Relaxed structures: NbNi2

Biaxial strain was applied to NbNi2 in the (0001) plane. Positive strain is tensile. The atoms and the rest of the lattice relaxed, so that the only stress is the imposed one.

NbNi2 (P63/mmc), -1% biaxial strain in the (0001) plane, relaxed in r2SCAN (VASP):
{"group": "P6_3/mmc", "cell": {"a": 4.713, "c": 7.806}, "sites": [["Nb", "4f", "1/3", "2/3", 0.0558], ["Ni", "2a", 0, 0, 0], ["Ni", "6h", 0.1682, 0.3364, 0.75]]}

NbNi2 (P63/mmc), -1% biaxial strain in the (0001) plane, relaxed in PBEsol (VASP):
{"group": "P6_3/mmc", "cell": {"a": 4.69, "c": 7.762}, "sites": [["Nb", "4f", "1/3", "2/3", 0.0559], ["Ni", "2a", 0, 0, 0], ["Ni", "6h", 0.1683, 0.3367, 0.75]]}

NbNi2 (P63/mmc), -2% biaxial strain in the (0001) plane, relaxed in r2SCAN (VASP):
{"group": "P6_3/mmc", "cell": {"a": 4.666, "c": 7.867}, "sites": [["Nb", "4f", "1/3", "2/3", 0.0562], ["Ni", "2a", 0, 0, 0], ["Ni", "6h", 0.168, 0.336, 0.75]]}

NbNi2 (P63/mmc), -2% biaxial strain in the (0001) plane, relaxed in PBEsol (VASP):
{"group": "P6_3/mmc", "cell": {"a": 4.643, "c": 7.822}, "sites": [["Nb", "4f", "1/3", "2/3", 0.0564], ["Ni", "2a", 0, 0, 0], ["Ni", "6h", 0.1681, 0.3362, 0.75]]}

NbNi2 (P63/mmc), -3% biaxial strain in the (0001) plane, relaxed in r2SCAN (VASP):
{"group": "P6_3/mmc", "cell": {"a": 4.618, "c": 7.929}, "sites": [["Nb", "4f", "1/3", "2/3", 0.0568], ["Ni", "2a", 0, 0, 0], ["Ni", "6h", 0.1678, 0.3356, 0.75]]}

NbNi2 (P63/mmc), -3% biaxial strain in the (0001) plane, relaxed in PBEsol (VASP):
{"group": "P6_3/mmc", "cell": {"a": 4.596, "c": 7.884}, "sites": [["Nb", "4f", "1/3", "2/3", 0.0569], ["Ni", "2a", 0, 0, 0], ["Ni", "6h", 0.1679, 0.3358, 0.75]]}

NbNi2 (P63/mmc), -3% biaxial strain in the (0001) plane, other dimensions held, relaxed in r2SCAN (VASP):
{"group": "P6_3/mmc", "cell": {"a": 4.618, "c": 7.748}, "sites": [["Nb", "4f", "1/3", "2/3", 0.0568], ["Ni", "2a", 0, 0, 0], ["Ni", "6h", 0.1681, 0.3362, 0.75]]}

NbNi2 (P63/mmc), -3% biaxial strain in the (0001) plane, other dimensions held, relaxed in PBEsol (VASP):
{"group": "P6_3/mmc", "cell": {"a": 4.596, "c": 7.703}, "sites": [["Nb", "4f", "1/3", "2/3", 0.057], ["Ni", "2a", 0, 0, 0], ["Ni", "6h", 0.1682, 0.3364, 0.75]]}
